LiGaSe2 (P4/nmm)

This crystal was derived from AgBSe2 (C2/c) by replacing B by Ga, then replacing Ag by Li, then rearranging the Ga and Li atoms into a pattern of space group Pccm.

Method
The geometry is from r2SCAN+D3(BJ) (VASP, 520 eV cutoff) under symmetry constraints. Single-point runs followed with RPA@r2SCAN (VASP). Values from rev-vdW-DF2 (VASP) follow a separate relaxation.

Computing times, on virtual CPUs of a shared Intel Xeon server
Method | k-points | One run
r2SCAN+D3(BJ) (VASP) | 6×6×4 | not given
r2SCAN+D3(BJ) (GPAW) | 6×6×4 | 4.1 min on 6 CPUs
rev-vdW-DF2 (VASP) | 6×6×4 | not given
MGGAC (VASP) | 6×6×4 | not given
HSE06+D3(BJ) (VASP) | 3×3×2 | not given
RPA@r2SCAN (VASP) | n/a | not given
One run is the wall time to compute the 16-atom cell from scratch, at fixed geometry with those k-points, plus any analysis of its bands, orbitals and charges, which differs between methods. The RPA's time for a cell covers about twenty starts of its program, on the primitive cell and several k-meshes, which count as one run.

A machine-learned potential finds that this structure, once disturbed, distorts and gains at least 231 meV per atom. The RPA's numerical error is about 5 meV per atom in a crystal with a clear gap and 15 in one without, or at times three times that, so it doesn't resolve smaller differences. The density of states is a broadened average over interpolated bands, and can be 20% or more from the value at the Fermi level itself.

Properties
Method | Formation energy (eV/atom) | Volume per atom (Å³) | Density of states within 0.4 eV of E_F (states/eV per atom)
r2SCAN+D3(BJ) | −0.598 | 19.46 | 0.60
rev-vdW-DF2 | −0.533 | 19.90 | 0.59
RPA@r2SCAN | −0.572 | n/a | n/a

It has no band gap in r2SCAN+D3(BJ), and the states at the Fermi level are mainly Se p.

Experiment
A sample of this composition has been made, with a cell that fits I-42d (Jomaa, 2023).

Stability
In r2SCAN+D3(BJ) another ordering, of space group Ibam, lies 373 meV/atom lower. In RPA@r2SCAN (VASP), at the r2SCAN+D3(BJ) geometry, another ordering, of space group Ibam, lies 403 meV/atom lower.

Structure
The crystal is tetragonal (P4/nmm). Its 16-atom cell in POSCAR format:
LiGaSe2
1.0
-3.6727 0 5.1904
5.1904 0 3.6727
0 7.7003 0
Ga Li Se
4 4 8
Direct
0.75 0.5 0
0.25 0.5 0
0.25 0 0
0.75 0 0
0.25 0 0.5
0.75 0 0.5
0.75 0.5 0.5
0.25 0.5 0.5
0 0.75 0.8417
0.5 0.25 0.3312
0 0.25 0.1583
0.5 0.75 0.6688
0.5 0.25 0.8417
0 0.75 0.3312
0.5 0.75 0.1583
0 0.25 0.6688